Relaxed structures: HfTiSi2

The amount of Zr in HfTiSi2 was varied, by putting it in place of one Ti atom in cells of 32 and 16 atoms. In each cell the atoms and the lattice relaxed.

Zr substituting for Ti in HfTiSi2 (Pmn21), 12.5% Zr, relaxed in PBEsol (VASP):
32
Lattice="0 6.6732 5.1087 0 -6.6885 5.1287 7.3912 -0.0076 5.1187" pbc="T T T"
Zr 0 0.503 1.916
Si 0 -1.915 3.305
Si 0 -5.386 4.367
Si 0 1.301 4.447
Si 3.683 1.271 4.371
Ti 1.844 -0.514 4.475
Ti 5.541 -0.501 4.475
Si 1.88 -4.783 5.826
Hf 0 -2.849 5.78
Hf 3.693 -2.845 5.767
Si 5.511 1.898 5.816
Hf 0 3.825 5.77
Hf 3.698 3.836 5.757
Si 1.86 1.861 5.853
Si 1.876 5.338 6.943
Si 1.846 -1.29 6.951
Si 5.516 -1.343 6.953
Ti 0 0.494 7.028
Ti 3.709 0.484 7.017
Hf 5.525 -3.856 8.329
Hf 1.848 -3.842 8.339
Hf 1.866 2.825 8.319
Hf 5.543 2.839 8.329
Si 0 -1.873 8.419
Si 3.685 -1.881 8.414
Si 3.706 4.8 8.404
Si 3.708 1.264 9.489
Ti 1.85 -0.508 9.593
Ti 5.548 -0.521 9.593
Si 5.531 1.854 10.972
Si 5.546 -1.298 12.069
Ti 3.682 0.477 12.136

Zr substituting for Ti in HfTiSi2 (Pmn21), 25% Zr, relaxed in PBEsol (VASP):
16
Lattice="-3.709 0.0149 -5.1365 3.709 0.0149 -5.1365 0 -6.7136 0.0196" pbc="T T T"
Hf 0 -2.828 -9.609
Zr 0 -6.187 -8.34
Hf -1.863 -3.832 -7.042
Hf 1.863 -3.832 -7.042
Si 0 -1.888 -6.957
Si 0 -5.382 -5.818
Ti -1.847 -0.486 -5.778
Ti 1.847 -0.486 -5.778
Hf 0 -2.838 -4.481
Si -1.833 -4.782 -4.412
Si 1.833 -4.782 -4.412
Si -1.825 -1.327 -3.292
Si 1.825 -1.327 -3.292
Ti 0 -6.204 -3.216
Si 0 -1.874 -1.812
Si 0 -5.413 -0.749
